Crystal record: GeSi2C2Sn (Cm)

The starting structure is that of SiC (F-43m), with 1/3 of the C replaced by Ge and 1/3 of the Si replaced by Sn in one ordered arrangement.

Method
The geometry is from PBE (VASP, 520 eV cutoff) under symmetry constraints. Values from the machine-learned potential PET-OMat-S follow a separate relaxation.

Computing times, on virtual CPUs of a shared server
Method | k-points | One run
PBE (VASP) | 11×8×11 | 3.8 min on 2 CPUs
PET-OMat-S | n/a | under 1 s on 1 CPU
One run is the wall time to compute the 6-atom cell from scratch, at fixed geometry with those k-points, plus any analysis of its bands, orbitals and charges, which differs between methods.

The density of states is a broadened average over interpolated bands, and can be 20% or more from the value at the Fermi level itself. The formation energy's elemental references include diamond-cubic C.

Structure
The crystal is monoclinic (Cm). Its primitive cell in extended XYZ format, in Å:
6
Lattice="0 3.4832 0 -2.2437 0 4.5748 3.6442 -1.7416 4.4421" pbc="T T T"
C -0.094 0 0.231
C 0.609 1.742 2.925
Si 0.79 0 1.911
Si 1.642 1.742 4.557
Ge 0.836 0 5.877
Sn -1.542 1.742 3.677

Stability
At 0 K, PET-OMat-S finds no imaginary vibration in a supercell of 24 atoms. In PBE it is unstable against its elements.

Properties
Method | Formation energy (eV/atom) | Volume per atom (Å³) | Bulk modulus (GPa) | Density of states at E_F (states/eV per atom)
PBE | 0.328 | 15.46 | n/a | 0.09
PET-OMat-S | 0.313 | 15.39 | 118 | n/a

It has no band gap in PBE.